Crystal record: RuNi2Cu2 (Imm2)

The starting structure is that of Ni (Fm-3m), with 2/5 of the Ni replaced by Cu and 1/5 of the Ni replaced by Ru in one ordered arrangement.

The geometry is from r2SCAN (VASP, 500 eV cutoff) under symmetry constraints. Values from the machine-learned potential MACE-MPA-0 follow a separate relaxation.

Computing times, on virtual CPUs of a shared Intel Xeon server
Method | k-points | One run
r2SCAN (VASP) | 14×14×14 | not given
r2SCAN (GPAW) | 14×14×14 | 22 min on 8 CPUs
SCAN+rVV10 (VASP) | 14×14×14 | not given
MACE-MPA-0 | n/a | under 1 s on 1 CPU
PBEsol+DMFT (w2dynamics) | 14×14×14 | not given
One run is the wall time to compute the 5-atom cell from scratch, at fixed geometry with those k-points, plus any analysis of its bands, orbitals and charges, which differs between methods. DMFT's k-points and times are for primitive cells, which can have fewer atoms, and one run covers its bands and all the iterations of its loop.

The properties listed below are for a state with no moment on Ni. The density of states is a broadened average over interpolated bands, and can be 20% or more from the value at the Fermi level itself.

Formation energy (eV/atom): r2SCAN gives 0.161, MACE-MPA-0 gives 0.145
Volume per atom (Å³): r2SCAN gives 11.56, MACE-MPA-0 gives 12.03
Bulk modulus (GPa): MACE-MPA-0 gives 174
Density of states at E_F (states/eV per atom): r2SCAN gives 1.09

It has no band gap in r2SCAN, and the states at the Fermi level are mainly Ni d and Ru d. Dynamical mean-field theory (PBEsol+DMFT in w2dynamics; U = 8.5 eV and J = 0.93 eV on Ni d; U = 4.7 eV and J = 0.62 eV on Ru d) describes the paramagnet at 600 K. Such results depend on U and J. The paramagnet is a Fermi liquid. It has a mass enhancement of 1.6 and no large unscreened d moment.

At 0 K, MACE-MPA-0 finds no imaginary vibration in a supercell of 80 atoms. In r2SCAN it is unstable against its elements.

The crystal is orthorhombic (Imm2). Its primitive cell in extended XYZ format, in Å:
5
Lattice="-2.516 0 0 0 3.6411 0 1.258 -1.8206 -6.3093" pbc="T T T"
Ni -1.258 1.821 -6.301
Ni -1.258 1.821 -3.779
Cu -1.258 1.821 -1.202
Cu 0 0 -5.093
Ru 0 0 -2.552